Ti2Te3Se3 (Pm)

This crystal was modelled from TiSe3 (P21/m) by replacing 50% of the Se by Te in an ordered pattern.

The geometry is from r2SCAN+D3(BJ) (VASP, 450 eV cutoff) under symmetry constraints. Values from rev-vdW-DF2 (VASP) follow a separate relaxation.

Computing times, on virtual CPUs of a shared Intel Xeon server
Method | k-points | One run
r2SCAN+D3(BJ) (VASP) | 7×10×4 | not given
r2SCAN+D3(BJ) (GPAW) | 7×10×4 | 3 min on 8 CPUs
rev-vdW-DF2 (VASP) | 7×10×4 | not given
r2SCAN+rVV10 (VASP) | 7×10×4 | not given
SCAN+rVV10 (VASP) | 7×10×4 | not given
HSE06+D3(BJ) (VASP) | 4×6×2 | not given
One run is the wall time to compute the 8-atom cell from scratch, at fixed geometry with those k-points, plus any analysis of its bands, orbitals and charges, which differs between methods.

The density of states is a broadened average over interpolated bands, and can be 20% or more from the value at the Fermi level itself.

Property | Method and value
Formation energy (eV/atom) | r2SCAN+D3(BJ) gives −0.766, rev-vdW-DF2 gives −0.685
Volume per atom (Å³) | r2SCAN+D3(BJ) gives 24.31, rev-vdW-DF2 gives 24.14
Density of states within 0.4 eV of E_F (states/eV per atom) | r2SCAN+D3(BJ) gives 0.25, rev-vdW-DF2 gives 0.33

It has no band gap in r2SCAN+D3(BJ), and the states at the Fermi level are mainly Te p, Ti d and Se p.

Its r2SCAN+D3(BJ) energy of mixing from TiSe3 and TiTe3 in the P21/m structure is +8 meV/atom.

The crystal is monoclinic (Pm). Its primitive cell in extended XYZ format, in Å:
8
Lattice="5.5257 0 0.0715 0 3.6256 0 -0.9894 0 9.6927" pbc="T T T"
Ti 0.982 2.719 3.241
Ti 3.611 0.906 6.406
Se -0.69 2.719 7.782
Se 2.25 0.906 1.893
Se 3.623 2.719 4.494
Te 5.16 0.906 1.639
Te 2.33 2.719 8.237
Te 0.88 0.906 5.365